Relaxed structures: BaAgSb

The outermost plane of Ag on both faces of a (100) film of BaAgSb was replaced by Li, Cu or Au. The film has 18 atoms in its cell. They relaxed, at the in-plane lattice that an earlier step gave it.

A (100) film of BaAgSb, about 7 Å thick (on the ordered crystal's own axes), relaxed in PBEsol:
18
Lattice="16.5118 0 0 0 4.7228 0 0 0 17.7225" pbc="T T F"
Sb 2.694 0 6.344
Ag 1.327 2.361 6.378
Sb 15.137 2.361 6.438
Ba 12.753 0 6.551
Ag 5.298 0 6.75
Ba 8.094 2.361 6.737
Ba 0.116 0 8.861
Sb 6.992 0 8.861
Ag 9.772 0 8.861
Ba 3.851 2.361 8.861
Sb 11.094 2.361 8.861
Ag 13.942 2.361 8.861
Ag 5.298 0 10.973
Ba 8.094 2.361 10.985
Ba 12.753 0 11.172
Ag 1.327 2.361 11.344
Sb 15.137 2.361 11.284
Sb 2.694 0 11.379

A (100) film of BaAgSb, about 7 Å thick (on the ordered crystal's own axes), relaxed in r2SCAN:
18
Lattice="16.5118 0 0 0 4.7228 0 0 0 17.7225" pbc="T T F"
Sb 2.719 0 6.252
Ag 1.325 2.361 6.289
Sb 15.125 2.361 6.405
Ba 12.735 0 6.464
Ag 5.32 0 6.692
Ba 8.085 2.361 6.682
Ba 0.12 0 8.861
Sb 6.976 0 8.861
Ag 9.765 0 8.861
Ba 3.851 2.361 8.861
Sb 11.092 2.361 8.861
Ag 13.948 2.361 8.861
Ag 5.32 0 11.031
Ba 8.085 2.361 11.041
Ba 12.735 0 11.259
Sb 15.125 2.361 11.317
Ag 1.325 2.361 11.434
Sb 2.719 0 11.47

A (100) film of BaAgSb, about 7 Å thick (on the ordered crystal's own axes), with Li for the outermost Ag, relaxed in PBEsol:
18
Lattice="16.5118 0 0 0 4.7228 0 0 0 18.1013" pbc="T T F"
Li 1.372 2.361 5.996
Sb 2.69 0 6.645
Ba 12.779 0 6.736
Sb 15.153 2.361 6.657
Ag 5.295 0 6.924
Ba 8.049 2.361 6.934
Ba 0.12 0 9.051
Sb 6.978 0 9.051
Ag 9.761 0 9.051
Ba 3.837 2.361 9.051
Sb 11.076 2.361 9.051
Ag 13.922 2.361 9.051
Ag 5.295 0 11.177
Ba 8.049 2.361 11.167
Ba 12.779 0 11.366
Sb 15.153 2.361 11.445
Sb 2.69 0 11.457
Li 1.372 2.361 12.105

A (100) film of BaAgSb, about 7 Å thick (on the ordered crystal's own axes), with Li for the outermost Ag, relaxed in r2SCAN:
18
Lattice="16.5118 0 0 0 4.7228 0 0 0 18.1013" pbc="T T F"
Li 1.365 2.361 5.881
Sb 2.699 0 6.539
Sb 15.162 2.361 6.62
Ba 12.772 0 6.657
Ag 5.302 0 6.877
Ba 8.04 2.361 6.883
Ba 0.129 0 9.051
Sb 6.963 0 9.051
Ag 9.756 0 9.051
Ba 3.82 2.361 9.051
Sb 11.079 2.361 9.051
Ag 13.943 2.361 9.051
Ag 5.302 0 11.224
Ba 8.04 2.361 11.218
Ba 12.772 0 11.444
Sb 15.162 2.361 11.482
Sb 2.699 0 11.563
Li 1.365 2.361 12.221

A (100) film of BaAgSb, about 7 Å thick (on the ordered crystal's own axes), with Cu for the outermost Ag, spin-polarized, relaxed in PBEsol:
18
Lattice="16.5118 0 0 0 4.7228 0 0 0 18.1013" pbc="T T F"
Sb 2.518 0 6.508
Cu 1.368 2.361 6.649
Sb 15.312 2.361 6.641
Ba 12.872 0 6.753
Ag 5.132 0 6.999
Ba 8.114 2.361 6.972
Ba 0.14 0 9.051
Sb 6.938 0 9.051
Ag 9.777 0 9.051
Ba 3.717 2.361 9.051
Sb 11.143 2.361 9.051
Ag 14.027 2.361 9.051
Ag 5.132 0 11.102
Ba 8.114 2.361 11.129
Ba 12.872 0 11.349
Cu 1.368 2.361 11.452
Sb 15.312 2.361 11.46
Sb 2.518 0 11.594

A (100) film of BaAgSb, about 7 Å thick (on the ordered crystal's own axes), with Au for the outermost Ag, relaxed in PBEsol:
18
Lattice="16.5118 0 0 0 4.7228 0 0 0 18.1013" pbc="T T F"
Sb 2.661 0 6.355
Sb 15.177 2.361 6.633
Ba 12.777 0 6.739
Au 1.352 2.361 6.74
Ba 8.112 2.361 6.949
Ag 5.22 0 7.007
Ba 0.154 0 9.051
Sb 6.989 0 9.051
Ag 9.781 0 9.051
Ba 3.776 2.361 9.051
Sb 11.112 2.361 9.051
Ag 13.959 2.361 9.051
Ag 5.22 0 11.094
Ba 8.112 2.361 11.152
Ba 12.777 0 11.363
Au 1.352 2.361 11.362
Sb 15.177 2.361 11.469
Sb 2.661 0 11.747

A (100) film of BaAgSb, about 7 Å thick (on the ordered crystal's own axes), with Au for the outermost Ag, relaxed in r2SCAN:
18
Lattice="16.5118 0 0 0 4.7228 0 0 0 18.1013" pbc="T T F"
Sb 2.677 0 6.274
Ba 12.758 0 6.648
Sb 15.172 2.361 6.602
Au 1.354 2.361 6.681
Ba 8.103 2.361 6.888
Ag 5.236 0 6.953
Ba 0.155 0 9.051
Sb 6.978 0 9.051
Ag 9.777 0 9.051
Ba 3.784 2.361 9.051
Sb 11.112 2.361 9.051
Ag 13.964 2.361 9.051
Ag 5.236 0 11.148
Ba 8.103 2.361 11.213
Au 1.354 2.361 11.42
Ba 12.758 0 11.453
Sb 15.172 2.361 11.499
Sb 2.677 0 11.827
